Relaxed structures: Nb5Ni

The outermost plane of Nb on both faces of a (010) film of Nb5Ni was replaced by Ti, V or Ta. The film has 12 atoms in its cell. They relaxed, at the in-plane lattice that an earlier step gave it.

A (010) film of Nb5Ni, about 13 Å thick ({110} on the underlying cubic axes), relaxed in PBEsol:
12
Lattice="3.2752 0 0 0 4.5291 0 0 0 23.9263" pbc="T T F"
Nb 1.638 2.265 6.459
Nb 0 0 6.684
Nb 0 2.265 8.623
Ni 1.638 0 8.693
Nb 0 0 10.815
Nb 1.638 2.265 10.817
Nb 1.638 0 13.109
Nb 0 2.265 13.112
Ni 1.638 2.265 15.233
Nb 0 0 15.303
Nb 0 2.265 17.242
Nb 1.638 0 17.467

A (010) film of Nb5Ni, about 13 Å thick ({110} on the underlying cubic axes), with Ti for the outermost Nb, relaxed in PBEsol:
12
Lattice="3.2752 0 0 0 4.5291 0 0 0 24.0077" pbc="T T F"
Ti 1.638 2.265 6.541
Nb 0 0 6.781
Ni 1.638 0 8.721
Nb 0 2.265 8.661
Nb 1.638 2.265 10.847
Nb 0 0 10.861
Nb 0 2.265 13.146
Nb 1.638 0 13.16
Nb 0 0 15.347
Ni 1.638 2.265 15.287
Nb 0 2.265 17.226
Ti 1.638 0 17.467

A (010) film of Nb5Ni, about 13 Å thick ({110} on the underlying cubic axes), with V for the outermost Nb, relaxed in PBEsol:
12
Lattice="3.2752 0 0 0 4.5291 0 0 0 24.0077" pbc="T T F"
Nb 0 0 6.698
V 1.638 2.265 6.733
Nb 0 2.265 8.647
Ni 1.638 0 8.7
Nb 0 0 10.853
Nb 1.638 2.265 10.862
Nb 1.638 0 13.146
Nb 0 2.265 13.155
Ni 1.638 2.265 15.308
Nb 0 0 15.361
V 1.638 0 17.275
Nb 0 2.265 17.31

A (010) film of Nb5Ni, about 13 Å thick ({110} on the underlying cubic axes), with Ta for the outermost Nb, relaxed in PBEsol:
12
Lattice="3.2752 0 0 0 4.5291 0 0 0 24.0077" pbc="T T F"
Ta 1.638 2.265 6.511
Nb 0 0 6.69
Ni 1.638 0 8.709
Nb 0 2.265 8.674
Nb 0 0 10.857
Nb 1.638 2.265 10.853
Nb 1.638 0 13.154
Nb 0 2.265 13.15
Nb 0 0 15.333
Ni 1.638 2.265 15.299
Nb 0 2.265 17.318
Ta 1.638 0 17.497
